Relaxed structures: PbHfO3

One point defect at a time was put into PbHfO3: Hf vacancy; Pb vacancy (8-fold site). The perfect cell has 40 atoms. Its lattice was held, and the atoms relaxed.

A neutral Hf vacancy in PbHfO3 (Pbam), 40-atom cell, relaxed in PBEsol:
39
Lattice="-5.8387 0 0 0 0 -8.1508 0 -11.6956 0" pbc="T T T"
O -4.354 -10.817 -8.145
O -1.397 -6.823 -8.098
Pb -1.117 -4.196 -8.092
Pb -4.4 -1.902 -8.067
Pb -4.397 -6.836 -7.612
O -2.897 -8.874 -6.691
O -0.003 -8.882 -6.598
O -0.251 -2.864 -6.369
O -3.183 -2.284 -6.257
Hf -4.355 -10.167 -6.198
Hf -1.47 -1.287 -6.159
Hf -1.475 -7.565 -6.096
O -5.78 -6.291 -5.572
O -0.028 -11.499 -5.55
O -2.742 -11.319 -5.471
O -3.012 -6.364 -5.512
Pb -0.963 -4.304 -4.494
Pb -4.227 -1.752 -4.297
O -4.404 -9.255 -4.055
Pb -4.379 -7.067 -4.055
O -1.522 -1.772 -4.109
Pb -1.379 -10.496 -3.974
O -1.463 -8.354 -4.049
O -4.627 -4.006 -4.047
O -5.751 -6.123 -2.631
O -0.069 -11.507 -2.523
O -2.78 -11.434 -2.51
O -2.992 -6.044 -2.509
Hf -4.268 -4.42 -2.148
Hf -1.461 -1.516 -2.104
Hf -4.354 -10.119 -1.936
Hf -1.454 -7.394 -1.912
O -0.16 -3.044 -1.866
O -3.027 -2.841 -1.873
O -2.899 -8.769 -1.564
O -0.042 -8.819 -1.575
O -4.735 -4.627 -0.177
Pb -1.455 -10.192 -0.096
O -1.49 -1.084 -0.065

A neutral Pb vacancy (8-fold site) in PbHfO3 (Pbam), 40-atom cell, spin-polarized, relaxed in PBEsol:
39
Lattice="-5.8387 0 0 0 0 -8.1508 0 -11.6956 0" pbc="T T T"
O -0.046 -8.856 -6.47
O -2.925 -8.75 -6.542
O -0.096 -2.981 -6.492
O -3.089 -2.747 -6.364
Hf -4.416 -10.21 -6.092
Hf -1.477 -7.306 -6.068
Hf -4.322 -4.435 -6.105
Hf -1.509 -1.478 -6.118
O -2.817 -5.746 -6.009
O -2.678 -11.498 -5.853
O -5.616 -0.174 -5.88
O -0.039 -5.794 -5.83
Pb -1.722 -10.232 -4.075
O -4.144 -9.97 -4.075
O -1.537 -7.719 -4.075
Pb -1.142 -4.561 -4.075
O -4.585 -3.954 -4.075
O -1.229 -1.813 -4.075
Pb -4.583 -1.429 -4.075
O -2.678 -11.498 -2.298
O -0.039 -5.794 -2.321
O -5.616 -0.174 -2.271
Hf -4.416 -10.21 -2.059
Hf -1.477 -7.306 -2.083
O -2.817 -5.746 -2.141
Hf -4.322 -4.435 -2.046
Hf -1.509 -1.478 -2.032
O -3.089 -2.747 -1.787
O -0.046 -8.856 -1.681
O -0.096 -2.981 -1.659
O -2.925 -8.75 -1.609
O -4.181 -10.695 0
Pb -1.741 -10.149 0
Pb -4.545 -7.403 0
O -1.217 -6.935 0
O -4.574 -4.762 0
Pb -1.222 -4.508 0
Pb -4.631 -1.528 0
O -1.343 -1.011 0
